Trigonal Fe2Co4AgSi from first principles

Fe2Co4AgSi was built from Fe2Co4ZnSi (R-3m; itself made from Co2FeAl by substitution) by replacing Zn by Ag.

Method
We optimised the atoms and lattice with plane-wave PBEsol in VASP, keeping the symmetry. For comparison we relaxed it with the machine-learned potential PET-OMat-S.

Computing times, on virtual CPUs of a shared server
Method | k-points | One run
PBEsol (VASP) | 11×11×11 | 3.9 min on 6 CPUs
PET-OMat-S | n/a | under 1 s on 1 CPU
One run is the wall time to compute the 8-atom cell from scratch, at fixed geometry with those k-points, plus any analysis of its bands, orbitals and charges, which differs between methods.

The density of states is a broadened average over interpolated bands, and can be 20% or more from the value at the Fermi level itself. Bulk Fe2Co4AgSi was computed with parallel spins. At its relaxed geometry under PBEsol, one antiparallel start ends about 60 meV per magnetic atom higher, and no other order was tried.

Structure
The crystal is trigonal, R-3m (No. 166, hexagonal axes), with a = 3.984 Å, c = 19.730 Å. Its sites are Si 3b (0, 0, 1/2); Fe 6c (0, 0, 0.2519); Co 6c (0, 0, 0.3851), 6c (0, 0, 0.1308); Ag 3a (0, 0, 0).

Properties
Formation energy (eV/atom): PBEsol gives −0.077, PET-OMat-S gives −0.053
Spin moment per atom (μB): PBEsol gives 1.19
Volume per atom (Å³): PBEsol gives 11.30, PET-OMat-S gives 11.84
Bulk modulus (GPa): PET-OMat-S gives 183
Density of states at E_F (states/eV per atom): PBEsol gives 0.44

It has no band gap in PBEsol, and the states at the Fermi level are mainly Co d.

Stability
At 0 K, PET-OMat-S finds no imaginary vibration in a supercell of 32 atoms.